Relaxed structures from a DFT study of interstitial Mo in SrTiO3 (Pm-3m)

They can include metastable forms and reference structures, such as a clean host or a free molecule. Learned potentials proposed many of the starting structures, and made any amorphous part.

A periodic cell (MoO36Sr12Ti12, charge +5, atomic moments summing to 0.9 μB), relaxed in r2SCAN:
61
Lattice="3.9067 7.8133 3.9067 3.9067 3.9067 -7.8133 -3.9067 7.8133 -3.9067" pbc="T T T"
O 0.049 9.84 -9.8
Sr 0.925 7.94 -7.9
O 2.115 5.822 -7.782
O 2.076 9.932 -7.811
Sr 0.037 11.613 -7.817
O 2.088 13.659 -7.807
Sr 3.878 15.558 -7.651
Ti 1.893 13.547 -5.994
Ti 2.183 5.854 -5.857
O 5.669 7.77 -5.863
O 0.012 9.58 -5.861
Ti 5.814 9.729 -5.877
O 2.175 7.8 -5.85
Ti 1.995 9.784 -5.791
Ti -1.993 9.875 -5.779
O 3.919 9.894 -5.828
O 1.839 11.724 -5.772
O 3.945 5.654 -5.707
O 3.869 13.659 -5.661
O 2.042 15.555 -5.584
O 1.707 5.879 -3.994
Sr 0.04 7.85 -3.958
O -1.744 5.92 -3.945
Sr 3.911 7.852 -3.914
O -2.009 9.767 -3.929
O 2.005 9.763 -3.889
Sr -0.062 11.697 -3.929
Sr 7.78 11.71 -3.892
Sr 3.956 11.756 -3.934
O 1.423 13.702 -3.918
O 2.096 17.266 -3.857
O 5.788 9.674 -3.826
Mo 2.285 15.331 -3.662
O 3.482 14.243 -2.581
O 3.868 5.943 -2.197
O 0.009 2.073 -2.051
O 2.062 3.88 -2.061
Ti 1.926 5.88 -2.092
Ti -1.871 5.976 -1.985
O -1.787 7.844 -2.018
O 1.821 7.812 -1.99
Ti -1.853 9.801 -1.962
Ti 1.966 9.75 -1.979
Ti 5.839 9.833 -2.007
O 0.014 9.949 -2.031
O 2.193 11.717 -1.968
O 1.463 15.6 -2.018
O 0.044 5.764 -1.899
O 5.704 11.703 -1.893
O 3.91 9.624 -1.83
Ti 1.765 13.461 -1.775
O -0.059 13.395 -1.719
Sr 3.431 7.814 -0.075
Sr 0.144 3.973 -0.035
O 2.009 5.798 0.011
Sr 0.007 7.775 -0.015
O 1.811 9.721 0.005
Sr 3.891 11.679 0.047
O 2.004 11.728 1.806
Ti 1.97 9.75 1.92
O 2.041 7.778 1.995

A periodic cell (MoO78Sr26Ti26, charge +4, atomic moments summing to 1.9 μB), relaxed in r2SCAN:
131
Lattice="11.72 3.9067 0 0 11.72 -3.9067 3.9067 0 11.72" pbc="T T T"
Ti 5.854 9.832 -1.958
Ti 9.747 9.819 -1.972
O 7.788 9.94 -2.011
O 2.159 11.699 -1.961
O 9.886 11.729 -1.976
O 5.591 11.776 -1.957
O 11.727 13.777 -2.017
O 3.897 9.62 -1.884
Ti 2 9.72 -1.934
O 11.718 9.702 -1.893
Ti 9.836 13.675 -1.949
O 1.892 7.744 -1.83
O 7.808 13.476 -1.785
Sr 8.001 3.943 -0.063
Sr 4.851 4.038 -0.113
Sr 11.286 7.886 -0.072
O 1.478 1.907 -0.017
O 9.849 5.828 0.003
O 5.992 6.03 0.009
Sr 3.965 7.804 0.003
Sr 7.779 7.848 -0.01
O 1.861 9.792 0.001
O 5.906 9.762 0.006
O 9.677 9.789 0.001
Sr 7.828 11.674 0.046
Sr 11.684 11.734 0.017
O 9.867 13.665 0.006
O 1.961 5.544 0.076
Sr 3.923 11.65 0.072
Mo 2.361 3.573 0.287
O 3.58 2.459 1.419
Ti 6.029 1.952 1.947
O 3.912 5.651 1.912
O 2.073 7.786 1.855
O 3.898 9.83 1.902
O 11.695 9.962 1.931
Ti 9.717 13.653 1.945
O 1.52 3.904 1.991
O 6.068 3.901 1.974
O 9.599 3.88 1.957
Ti 5.887 5.929 1.991
Ti 9.72 5.851 1.975
Ti 1.915 5.967 2.04
O 7.825 5.998 1.957
O 5.727 7.814 2.021
O 9.877 7.804 1.977
O 7.791 9.665 2.021
Ti 1.938 9.798 1.95
Ti 5.847 9.777 1.976
Ti 9.751 9.784 1.989
O 5.917 11.724 1.972
O 9.622 11.72 1.958
Ti 1.795 1.769 2.129
O 11.703 13.573 2.056
O 11.671 5.611 2.199
O 2.183 1.925 3.907
O 5.613 1.96 3.866
Sr 3.915 3.935 3.882
Sr 7.825 3.926 3.916
O 1.954 5.87 3.896
O 5.892 5.871 3.929
O 9.64 5.856 3.929
Sr 7.814 7.827 3.931
O 5.794 9.764 3.939
O 9.784 9.776 3.912
Sr 3.877 11.663 3.89
Sr 7.804 11.66 3.886
Sr 11.682 11.722 3.927
O 9.585 13.623 3.906
O 13.759 13.615 3.89
Sr 11.653 3.821 4.013
Sr 3.918 7.836 3.952
Sr 11.642 7.838 3.959
O 7.777 2.022 5.692
O 11.724 5.899 5.71
O 11.725 13.632 5.722
Ti 5.83 1.959 5.793
O 5.787 3.899 5.838
Ti 9.769 5.86 5.829
O 13.71 7.808 5.83
O 7.799 9.787 5.831
O 9.746 11.732 5.849
Ti 9.795 13.64 5.797
Ti 13.67 13.645 5.832
O 9.81 3.901 5.902
O 13.603 3.894 5.872
Ti 5.869 5.82 5.852
O 7.801 5.812 5.949
O 3.914 5.894 5.862
Ti 13.667 5.876 5.903
O 5.888 7.79 5.917
O 9.724 7.829 5.858
O 3.905 9.735 5.94
Ti 5.861 9.707 5.884
Ti 9.751 9.763 5.875
O 11.72 9.753 5.881
Ti 13.685 9.768 5.884
O 5.856 11.722 5.887
O 13.667 11.705 5.87
O 3.905 1.883 6.03
O 6.031 2.007 7.818
Sr 3.878 3.92 7.789
Sr 7.869 3.92 7.816
Sr 11.717 3.9 7.803
O 9.85 5.929 7.788
O 13.527 5.876 7.783
Sr 3.903 7.8 7.81
Sr 7.843 7.819 7.798
Sr 11.731 7.865 7.791
O 9.709 9.819 7.811
O 13.695 9.755 7.806
Sr 7.827 11.743 7.775
Sr 11.746 11.729 7.766
O 9.98 13.669 7.821
O 13.575 13.681 7.815
Sr 15.574 15.559 7.781
O 5.837 5.749 7.889
O 5.904 9.715 7.851
O 3.879 1.973 9.527
Ti 5.834 1.853 9.633
O 9.912 3.915 9.62
O 13.685 3.896 9.732
Ti 5.866 5.863 9.749
Ti 13.679 5.859 9.714
Ti 9.858 5.976 9.663
O 9.857 7.862 9.705
O 7.853 5.851 9.79
O 11.753 5.858 9.79
O 13.583 7.832 9.751
O 7.787 2.052 10.029
O 5.821 3.831 10.043

A periodic cell (MoO78Sr26Ti26, charge +2, atomic moments summing to 3.6 μB), relaxed in r2SCAN:
131
Lattice="11.72 3.9067 0 0 11.72 -3.9067 3.9067 0 11.72" pbc="T T T"
Ti 9.779 9.751 -1.956
O 9.793 11.717 -1.95
O 11.705 13.731 -2.044
O 0.007 5.827 -1.934
O 1.913 7.806 -1.899
O 5.865 7.812 -1.94
Ti 1.954 9.692 -1.868
Ti 5.9 9.735 -1.918
O 3.913 9.761 -1.925
O 7.836 9.754 -1.943
O 1.979 11.72 -1.864
O 5.92 11.712 -1.904
Ti 9.744 13.639 -1.902
O 7.818 13.642 -1.804
O 1.904 2.043 -0.005
Sr 3.915 3.902 0.002
Sr 7.702 3.928 -0.005
Sr 11.037 3.895 0.008
O 1.972 5.815 -0.002
O 5.846 5.85 -0.002
O 9.699 5.895 -0.007
Sr 3.92 7.793 0.021
Sr 7.821 7.802 0.01
Sr 11.696 7.798 0.006
O 1.881 9.748 0.01
O 5.902 9.751 0.008
O 9.76 9.765 0.006
Sr 3.923 11.72 -0.014
Sr 7.817 11.699 0.012
Sr 11.706 11.691 0.029
O 9.868 13.653 0.011
O 3.921 1.951 1.871
Ti 1.947 5.887 1.946
O 1.983 7.809 1.935
O 3.905 9.802 1.889
Ti 5.852 9.768 1.935
Ti 9.76 9.774 1.944
O 11.723 9.788 1.939
Ti 1.958 2.035 2.027
Ti 5.896 1.994 1.995
O 1.929 3.909 1.995
O 5.898 3.906 1.953
O 9.658 3.914 1.991
O 3.903 5.823 1.962
O 11.708 5.816 1.964
Ti 5.849 5.882 1.966
O 7.793 5.926 1.964
Ti 9.733 5.901 1.999
O 5.809 7.814 1.952
O 9.797 7.82 1.957
O 7.809 9.733 1.99
Ti 1.951 9.777 1.972
O 5.892 11.72 1.956
O 9.741 11.72 1.972
O 11.724 13.645 2.042
Ti 9.768 13.676 1.953
O 2.006 1.975 3.915
O 5.769 1.975 3.918
Sr 3.92 3.935 3.92
Sr 7.819 3.928 3.914
Sr 11.704 3.913 3.896
O 5.858 5.845 3.907
O 1.955 5.874 3.905
O 9.74 5.881 3.91
Sr 3.895 7.784 3.889
Sr 7.815 7.802 3.899
Sr 11.72 7.825 3.912
O 5.809 9.745 3.896
O 9.794 9.747 3.902
Sr 3.892 11.719 3.918
Sr 7.83 11.715 3.916
Sr 11.718 11.7 3.899
O 9.668 13.697 3.895
O 13.768 13.653 3.894
O 11.719 13.708 5.71
Ti 5.862 1.94 5.84
O 7.812 1.983 5.772
O 9.795 3.909 5.841
O 3.911 5.897 5.85
O 11.726 5.895 5.821
O 5.885 7.809 5.814
Ti 5.86 9.681 5.782
Ti 9.803 9.728 5.813
O 11.742 9.702 5.848
Ti 13.688 9.743 5.846
O 7.826 9.812 5.849
O 5.835 11.72 5.771
O 9.877 11.715 5.819
Ti 13.643 13.633 5.817
Ti 9.792 13.71 5.806
O 3.91 1.917 5.922
O 5.83 3.91 5.878
O 13.643 3.907 5.856
Ti 5.865 5.83 5.866
O 7.811 5.837 5.872
Ti 9.773 5.856 5.87
Ti 13.684 5.858 5.872
O 9.738 7.809 5.856
O 13.726 7.813 5.858
O 3.894 9.769 5.941
O 13.637 11.722 5.858
O 5.933 1.971 7.802
Sr 3.894 3.927 7.792
Sr 7.825 3.936 7.784
Sr 11.72 3.93 7.799
O 5.842 5.906 7.814
O 9.774 5.862 7.807
O 13.634 5.879 7.803
Sr 3.9 7.819 7.811
Sr 7.837 7.829 7.806
Sr 11.714 7.825 7.802
O 5.91 9.673 7.816
O 9.836 9.735 7.819
O 13.689 9.778 7.814
Mo 5.858 11.717 7.813
Sr 8.499 11.736 7.803
Sr 11.832 11.7 7.814
O 9.932 13.686 7.815
O 13.512 13.664 7.811
O 3.902 1.962 9.738
Ti 5.859 2.027 9.681
O 5.902 3.914 9.713
O 13.617 3.918 9.716
O 7.807 5.895 9.746
Ti 13.634 5.893 9.728
O 9.741 3.912 9.763
Ti 5.86 5.861 9.767
Ti 9.753 5.875 9.768
O 11.699 5.874 9.754
O 13.669 7.817 9.751
O 7.831 1.897 9.856

A periodic cell (MoO78Sr26Ti26, charge +6), relaxed in r2SCAN:
131
Lattice="11.72 3.9067 0 0 11.72 -3.9067 3.9067 0 11.72" pbc="T T T"
O 1.922 7.901 -2.151
O 3.891 9.729 -2.135
O 2.263 11.849 -2.142
O 7.779 13.653 -2.05
Ti 5.878 9.695 -1.955
Ti 9.755 9.707 -1.964
O 5.832 7.811 -1.928
Ti 1.947 9.739 -1.927
O 7.83 9.677 -1.862
O 5.864 11.721 -1.941
O 9.739 11.681 -1.881
Ti 9.691 13.557 -1.853
O 11.671 13.746 -1.909
O 2.037 9.847 -0.093
Mo 1.587 0.612 -0.014
O 2.787 1.903 -0.015
O 5.713 1.986 -0.012
Sr 10.84 3.638 -0.001
Sr 7.62 3.855 -0.001
Sr 3.984 4.059 -0.01
O 9.567 5.814 -0.013
O 5.975 5.868 0.006
O 1.888 5.956 -0.049
Sr 3.902 7.823 0
Sr 7.759 7.807 0.012
Sr 11.678 7.828 -0.007
O 9.837 9.714 -0.003
O 5.772 9.776 -0.001
Sr 7.794 11.648 0.009
Sr 3.959 11.684 0.017
Sr 11.664 11.698 0.012
O 9.603 13.64 0.009
O 12.119 5.481 1.253
O 1.861 3.908 1.843
O 11.719 13.66 1.777
O 3.902 5.837 1.858
Ti 1.905 5.938 1.927
O 1.983 7.836 1.904
O 9.939 7.757 1.926
O 7.811 9.691 1.891
Ti 9.747 9.738 1.913
Ti 1.904 9.795 1.948
Ti 5.823 9.751 1.919
O 9.728 11.701 1.942
Ti 5.899 1.942 1.96
O 5.921 3.947 1.986
O 9.636 3.913 2.006
Ti 5.786 5.876 1.963
Ti 9.595 5.861 1.967
O 5.807 7.842 1.963
O 3.897 9.796 2.013
O 11.722 9.827 2.01
O 5.879 11.729 1.966
Ti 9.725 13.652 1.981
O 7.812 5.983 2.125
Ti 2.122 2.134 2.214
O 3.957 2.085 2.321
Sr 7.86 11.672 3.85
O 6.068 1.941 3.92
O 1.643 1.965 3.917
Sr 7.804 3.906 3.917
Sr 11.652 3.86 3.917
O 2.041 5.826 3.858
O 10.033 5.869 3.854
O 5.758 5.969 3.927
Sr 3.868 7.812 3.877
Sr 7.781 7.843 3.927
Sr 11.688 7.898 3.932
O 9.673 9.741 3.895
Sr 3.846 11.659 3.879
Sr 11.672 11.699 3.867
O 9.948 13.684 3.865
O 13.55 13.664 3.854
Sr 3.983 4.03 3.982
O 5.917 9.836 3.968
O 3.889 1.966 5.614
O 7.833 5.921 5.719
O 11.727 9.799 5.745
O 13.688 11.704 5.741
O 1.952 0.011 5.848
Ti 5.853 1.927 5.766
O 5.869 3.937 5.831
O 9.765 3.919 5.815
Ti 9.823 5.859 5.817
O 9.813 7.816 5.823
Ti 5.824 9.734 5.813
Ti 9.765 9.718 5.807
Ti 13.658 9.74 5.816
O 3.866 9.866 5.795
O 9.726 11.736 5.814
Ti 13.583 13.565 5.776
Ti 9.781 13.665 5.81
Ti 5.87 5.845 5.862
O 3.911 5.889 5.931
Ti 13.697 5.857 5.947
O 13.677 7.818 5.86
O 11.681 13.632 5.893
O 5.813 7.912 6.041
O 7.805 9.72 6.014
O 6.174 11.853 6.023
O 7.793 1.975 6.057
O 11.744 5.864 6.065
Sr 3.87 4.008 7.736
Sr 7.889 4.018 7.675
O 5.519 1.97 7.781
Sr 11.683 3.895 7.786
O 5.969 5.816 7.81
O 9.654 5.884 7.797
O 13.951 5.86 7.846
Sr 3.804 7.78 7.787
Sr 7.863 7.762 7.776
Sr 11.699 7.849 7.765
O 9.925 9.736 7.809
O 13.594 9.79 7.804
O 5.544 10.382 7.803
Sr 8.277 11.54 7.808
Sr 11.754 11.673 7.799
O 13.552 13.451 7.78
O 7.846 2.104 9.364
Ti 6.016 2.134 9.478
O 11.719 5.977 9.581
O 13.54 3.914 9.694
O 3.913 5.931 9.668
Ti 5.807 5.907 9.737
Ti 9.693 5.857 9.725
O 5.751 3.918 9.818
O 9.823 3.938 9.759
O 7.801 5.867 9.843
Ti 13.493 5.85 9.766
O 13.86 7.758 9.758
O 4.302 1.571 10.444

A periodic cell (MoO78Sr26Ti26, charge +1, atomic moments summing to 2.7 μB), relaxed in r2SCAN:
131
Lattice="11.72 3.9067 0 0 11.72 -3.9067 3.9067 0 11.72" pbc="T T T"
O 11.7 13.742 -2.055
Ti 9.779 9.75 -1.957
O 0.003 5.828 -1.938
O 1.914 7.804 -1.883
O 5.86 7.81 -1.945
Ti 1.955 9.733 -1.915
Ti 5.901 9.737 -1.902
O 7.839 9.748 -1.934
O 3.916 9.776 -1.942
O 5.93 11.711 -1.904
O 9.793 11.717 -1.948
Ti 9.739 13.64 -1.903
O 1.977 11.722 -1.821
O 7.817 13.639 -1.789
O 1.907 2.089 -0.001
Sr 3.912 3.904 0.001
Sr 7.7 3.928 -0.004
Sr 11.028 3.895 0.008
O 1.964 5.805 0.006
O 5.85 5.846 -0.006
O 9.683 5.893 -0.002
Sr 3.903 7.805 0.015
Sr 7.814 7.804 0.015
Sr 11.695 7.8 0.003
O 1.877 9.738 0.019
O 5.894 9.748 0.005
O 9.766 9.766 0.009
Sr 3.93 11.72 -0.003
Sr 7.81 11.7 0.024
Sr 11.724 11.695 0.019
O 9.882 13.65 0.014
O 3.922 1.939 1.861
O 5.898 3.903 1.942
O 11.703 5.801 1.95
Ti 1.95 5.856 1.945
O 1.987 7.804 1.948
O 5.801 7.81 1.941
Ti 1.951 9.762 1.943
O 3.905 9.809 1.891
Ti 9.762 9.775 1.945
O 11.72 9.793 1.95
O 5.898 11.72 1.949
Ti 1.955 1.991 1.983
Ti 5.894 1.995 2.01
O 1.924 3.913 2.021
O 9.647 3.914 1.997
O 3.903 5.818 1.955
Ti 5.843 5.888 1.972
O 7.79 5.932 1.972
Ti 9.726 5.901 1.998
O 9.804 7.818 1.957
O 7.811 9.724 1.983
Ti 5.851 9.775 1.97
O 9.733 11.719 1.976
Ti 9.767 13.675 1.955
O 11.72 13.639 2.057
O 2.001 1.986 3.925
O 5.759 1.976 3.914
Sr 3.914 3.926 3.918
Sr 7.806 3.932 3.922
Sr 11.705 3.909 3.895
O 5.85 5.838 3.898
O 1.962 5.881 3.916
O 9.748 5.882 3.911
Sr 3.9 7.794 3.896
Sr 7.802 7.816 3.914
Sr 11.73 7.811 3.902
O 5.811 9.736 3.89
O 9.784 9.743 3.905
Sr 3.884 11.72 3.912
Sr 7.827 11.719 3.92
Sr 11.728 11.694 3.894
O 9.651 13.697 3.895
O 13.775 13.65 3.901
O 5.835 11.722 5.732
O 11.716 13.708 5.698
O 7.813 1.987 5.759
O 9.8 3.908 5.839
O 11.722 5.902 5.832
Ti 13.686 5.85 5.845
O 5.888 7.809 5.794
Ti 5.858 9.734 5.834
Ti 9.807 9.727 5.819
O 11.743 9.695 5.842
Ti 13.691 9.736 5.844
O 9.884 11.712 5.816
Ti 13.641 13.631 5.806
Ti 9.794 13.707 5.811
O 3.909 1.911 5.923
Ti 5.862 1.958 5.873
O 5.825 3.915 5.866
O 13.636 3.907 5.866
O 7.812 5.833 5.864
O 3.909 5.901 5.859
Ti 5.862 5.866 5.869
Ti 9.77 5.854 5.872
O 9.728 7.808 5.859
O 13.732 7.817 5.875
O 7.83 9.826 5.866
O 13.635 11.723 5.873
O 3.89 9.781 5.955
O 5.934 1.982 7.797
Sr 3.91 3.917 7.801
Sr 7.805 3.933 7.795
Sr 11.725 3.928 7.792
O 5.847 5.916 7.808
O 9.764 5.858 7.806
O 13.641 5.879 7.81
Sr 3.899 7.817 7.815
Sr 7.836 7.828 7.813
Sr 11.719 7.821 7.8
O 5.905 9.633 7.818
O 9.849 9.734 7.817
O 13.682 9.779 7.821
Mo 5.856 11.721 7.815
Sr 8.505 11.731 7.808
Sr 11.832 11.698 7.818
O 9.942 13.679 7.812
O 13.497 13.667 7.817
Ti 5.859 1.994 9.733
O 5.899 3.919 9.699
O 13.605 3.916 9.719
O 11.693 5.877 9.746
Ti 13.634 5.89 9.717
O 3.898 1.947 9.758
O 9.738 3.909 9.763
Ti 5.859 5.864 9.768
O 7.808 5.893 9.752
Ti 9.751 5.875 9.772
O 13.672 7.816 9.759
O 7.832 1.884 9.871

A periodic cell (MoO78Sr26Ti26, charge +3, atomic moments summing to 2.8 μB), relaxed in r2SCAN:
131
Lattice="11.72 3.9067 0 0 11.72 -3.9067 3.9067 0 11.72" pbc="T T T"
Ti 5.845 9.838 -1.966
Ti 9.733 9.824 -1.988
O 7.788 9.975 -2.015
O 9.902 11.739 -1.993
O 5.581 11.785 -1.964
Ti 9.838 13.683 -1.961
O 11.733 13.793 -2.016
O 1.867 7.762 -1.867
O 3.903 9.601 -1.9
Ti 1.998 9.735 -1.942
O 11.722 9.668 -1.906
O 2.163 11.686 -1.933
O 7.797 13.497 -1.818
O 1.641 1.796 -0.053
Sr 7.976 3.95 -0.06
Sr 4.744 4.023 -0.125
Sr 11.237 7.876 -0.089
O 9.822 5.836 -0.005
O 5.978 5.998 -0.013
Sr 3.944 7.804 0.01
Sr 7.759 7.85 -0.005
O 1.888 9.791 -0.003
O 5.904 9.778 -0.009
O 9.685 9.804 -0.008
Sr 7.826 11.695 0.042
Sr 11.696 11.726 0.014
O 9.855 13.671 -0.01
O 1.971 5.645 0.066
Sr 3.932 11.658 0.075
Mo 2.256 3.64 0.305
O 3.587 2.437 1.452
Ti 6 1.962 1.943
O 6.039 3.915 1.949
O 7.829 5.986 1.949
O 2.047 7.817 1.866
O 3.907 9.834 1.903
O 11.7 9.938 1.929
O 9.649 11.734 1.946
Ti 9.735 13.673 1.932
O 9.621 3.896 1.965
O 3.93 5.758 1.952
Ti 5.884 5.931 1.981
Ti 9.731 5.855 1.97
O 5.778 7.829 1.978
O 9.852 7.821 1.957
O 7.801 9.702 2.004
Ti 1.941 9.795 1.951
Ti 5.856 9.786 1.97
Ti 9.749 9.803 1.982
O 5.917 11.736 1.959
O 11.711 13.599 2.019
Ti 1.85 1.782 2.115
O 11.695 5.686 2.119
Ti 1.923 5.966 2.052
O 1.684 3.957 2.179
Sr 3.891 3.927 3.846
O 2.166 1.865 3.925
O 5.628 1.974 3.854
Sr 7.821 3.936 3.908
O 5.906 5.882 3.918
O 9.673 5.871 3.916
Sr 3.926 7.842 3.927
Sr 7.818 7.841 3.916
Sr 11.642 7.846 3.945
O 5.81 9.75 3.916
O 9.784 9.784 3.905
O 13.674 9.896 3.924
Sr 3.893 11.69 3.887
Sr 7.807 11.704 3.89
Sr 11.698 11.74 3.916
O 9.657 13.642 3.879
O 13.755 13.613 3.896
Sr 11.677 3.853 3.985
O 7.785 2.032 5.706
O 11.729 5.914 5.729
O 11.742 13.68 5.737
Ti 5.833 1.976 5.808
O 5.795 3.914 5.823
Ti 5.866 5.844 5.841
Ti 9.765 5.87 5.829
O 13.726 7.822 5.79
O 7.808 9.828 5.824
O 5.811 11.714 5.802
O 9.82 11.731 5.834
Ti 9.797 13.646 5.786
Ti 13.679 13.652 5.831
O 9.816 3.913 5.878
O 13.612 3.901 5.898
O 7.809 5.811 5.931
O 3.919 5.916 5.854
Ti 13.674 5.875 5.882
O 5.913 7.804 5.903
O 9.716 7.836 5.853
O 3.912 9.726 5.923
Ti 5.866 9.737 5.869
O 11.727 9.736 5.884
Ti 9.757 9.781 5.871
Ti 13.682 9.777 5.871
O 13.655 11.727 5.923
O 3.908 1.899 6.004
O 5.983 2.021 7.797
Sr 3.885 3.924 7.773
Sr 7.857 3.918 7.81
Sr 11.72 3.91 7.798
O 9.842 5.927 7.78
O 13.559 5.908 7.782
Sr 3.914 7.814 7.792
Sr 7.839 7.832 7.787
Sr 11.731 7.862 7.779
O 13.703 9.746 7.807
O 5.905 9.752 7.833
O 9.715 9.824 7.808
Sr 11.736 11.746 7.76
Sr 7.809 11.776 7.778
O 9.941 13.679 7.801
O 13.586 13.716 7.817
Sr 15.587 15.585 7.773
O 5.843 5.772 7.868
O 3.885 2.049 9.578
O 9.867 3.919 9.619
Ti 5.857 1.872 9.658
O 13.724 3.915 9.722
Ti 5.861 5.873 9.735
Ti 13.675 5.858 9.704
Ti 9.847 5.977 9.667
O 9.894 7.871 9.702
O 11.748 5.828 9.771
O 7.859 5.909 9.772
O 13.538 7.846 9.764
O 7.829 1.93 9.871
O 5.949 3.854 9.98

A periodic cell (MoO78Sr26Ti26, charge +5, atomic moments summing to 0.9 μB), relaxed in r2SCAN:
131
Lattice="11.72 3.9067 0 0 11.72 -3.9067 3.9067 0 11.72" pbc="T T T"
Mo 2.315 11.714 -3.476
O 3.515 10.371 -2.407
O 2.213 7.804 -2.003
Ti 6.044 9.733 -1.954
Ti 9.849 9.775 -1.962
O 11.721 9.955 -1.96
O 6.077 11.718 -1.955
O 5.555 7.866 -1.935
O 1.295 11.703 -1.927
O 9.514 11.703 -1.95
Ti 9.785 13.639 -1.932
O 7.815 9.523 -1.833
Ti 1.825 9.559 -1.807
O 11.663 13.325 -1.828
O 7.802 13.885 -1.848
Sr 3.908 11.716 -0.064
O 6.009 2.046 0.013
Sr 3.964 3.905 -0.016
Sr 7.773 3.95 -0.043
O 1.926 5.881 -0.007
O 5.835 5.861 0.015
O 9.747 5.886 0.004
Sr 11.66 7.818 0.019
O 2.088 9.75 -0.011
O 5.681 9.775 -0.032
O 9.807 9.77 0.005
Sr 7.831 11.703 0.024
O 9.731 13.656 0.012
O 1.573 1.769 0.056
Sr 3.932 7.758 0.083
Sr 7.813 7.763 0.052
Sr 11.655 11.639 0.114
O 3.517 1.345 1.512
O 2.166 3.903 1.899
O 1.839 7.812 1.943
O 9.557 7.808 1.946
Ti 9.729 9.723 1.93
Ti 5.836 9.767 1.9
O 7.771 9.875 1.878
O 2.014 11.718 1.921
O 5.747 11.719 1.914
O 7.774 13.596 1.9
Ti 9.749 13.655 1.921
O 11.71 13.744 1.904
Ti 6.02 1.989 1.955
O 5.595 3.865 1.987
O 9.903 3.892 1.973
O 7.766 5.688 1.952
Ti 5.821 5.848 1.971
Ti 1.942 5.916 1.956
Ti 9.703 5.858 1.988
O 3.891 5.996 1.965
O 5.948 7.822 1.994
O 11.706 9.621 1.988
O 3.898 9.667 2.048
Ti 1.943 9.787 1.989
O 9.825 11.714 2.009
Ti 1.804 2.145 2.1
O 11.651 6.142 2.092
Sr 3.87 11.725 3.833
O 5.677 1.942 3.875
O 2.097 1.961 3.899
O 1.981 5.847 3.893
O 5.851 5.873 3.942
O 9.668 5.859 3.918
Sr 3.902 7.8 3.909
Sr 7.79 7.784 3.903
O 9.688 9.691 3.89
Sr 7.875 11.716 3.872
Sr 11.722 11.714 3.892
O 13.619 13.684 3.883
O 9.715 13.757 3.88
Sr 7.815 3.941 3.955
Sr 11.605 3.922 4
Sr 3.926 3.972 3.982
Sr 11.666 7.861 3.97
O 5.931 9.887 3.963
O 9.859 11.727 5.656
Ti 9.837 13.774 5.749
Ti 5.836 1.908 5.813
O 11.72 5.809 5.785
O 9.834 7.81 5.844
Ti 5.868 9.716 5.8
Ti 9.811 9.706 5.767
Ti 13.69 9.75 5.831
O 11.743 9.799 5.788
O 3.888 9.941 5.758
O 13.751 11.737 5.843
O 11.728 13.626 5.804
Ti 13.672 13.68 5.796
O 5.919 3.895 5.892
O 9.681 3.921 5.854
O 3.91 5.819 5.884
Ti 5.871 5.808 5.892
Ti 9.757 5.854 5.864
Ti 13.678 5.866 5.893
O 7.792 5.951 5.904
O 13.632 7.812 5.851
O 5.783 7.872 5.945
O 3.903 2.028 5.973
O 7.833 9.726 5.99
O 6.13 11.724 6.293
Sr 8.752 11.736 7.652
Sr 11.919 11.723 7.714
Sr 3.905 3.909 7.795
Sr 7.839 3.917 7.783
Sr 11.715 3.948 7.784
O 5.834 5.814 7.844
O 9.774 5.906 7.817
O 13.579 5.862 7.798
Sr 3.882 7.779 7.77
Sr 7.87 7.819 7.769
Sr 11.752 7.817 7.766
O 9.941 9.71 7.828
O 13.632 9.782 7.816
O 13.646 13.654 7.83
O 5.926 1.83 7.872
O 5.476 9.941 7.869
O 3.885 1.774 9.658
Ti 5.865 1.996 9.709
O 9.894 3.952 9.735
Ti 13.667 5.904 9.734
O 13.855 7.822 9.743
O 5.712 3.855 9.85
O 13.49 3.931 9.754
O 7.793 5.672 9.768
Ti 5.911 5.818 9.78
Ti 9.774 5.917 9.758
O 11.681 6.077 9.781
O 7.823 2.046 9.876
Sr 15.167 3.921 11.599

A periodic cell (MoO36Sr12Ti12, charge +3, atomic moments summing to 2.8 μB), relaxed in r2SCAN:
61
Lattice="3.9067 7.8133 3.9067 3.9067 3.9067 -7.8133 -3.9067 7.8133 -3.9067" pbc="T T T"
Ti 1.749 9.664 -9.947
O -0.033 9.865 -9.621
O 2.323 9.864 -7.926
Sr 3.816 15.628 -7.852
O 1.993 5.883 -7.782
Sr 0.01 7.803 -7.799
Sr 0.127 11.694 -7.846
O 1.921 13.679 -7.773
Sr 3.954 7.712 -7.739
Sr 3.908 12.21 -7.095
O 0.061 9.687 -6.065
O 3.988 5.68 -5.973
Ti 1.98 5.87 -5.856
O 2.084 7.828 -5.898
O 5.74 7.831 -5.879
Ti -1.876 9.739 -5.874
O 1.98 15.683 -5.895
O 0.009 5.924 -5.767
Ti 2.014 9.815 -5.805
Ti 5.861 9.789 -5.815
O 1.866 11.788 -5.809
Ti 1.9 13.819 -5.76
O 5.802 15.653 -5.846
O 3.909 9.949 -5.697
O 3.908 13.825 -5.658
Sr 0.014 7.877 -4.104
O 2.28 5.878 -3.966
Sr 3.935 7.877 -3.932
O -1.815 9.801 -3.936
O 1.832 9.751 -3.922
O 5.968 9.778 -3.926
Sr 0.028 11.701 -3.899
O 1.985 13.74 -3.871
Sr 3.891 11.748 -3.779
O 0.02 5.629 -2.584
O -0.079 13.631 -2.185
Ti 2.132 5.726 -2.121
O 2.157 3.897 -2
O -1.65 7.744 -2.03
O 1.628 7.76 -2.003
O 3.84 9.661 -2.027
O 2 11.725 -1.986
O 5.75 11.719 -1.964
Ti 1.928 13.666 -1.982
O 0.046 2.083 -1.888
Ti -1.937 9.773 -1.949
Ti 1.869 9.755 -1.92
Ti 5.79 9.796 -1.927
O -0.015 9.933 -1.872
O 1.892 15.636 -1.935
O 3.901 6.049 -1.772
Mo -0.008 6.798 -1.138
O 1.549 5.91 -0.127
Sr 3.875 11.577 -0.121
O 1.617 13.651 -0.072
O 5.746 9.746 -0.017
O 1.962 9.777 0.029
Sr 3.855 7.861 0.058
O 2.031 7.881 1.988
Ti 2.086 9.848 2.052
Sr 3.885 7.835 3.869
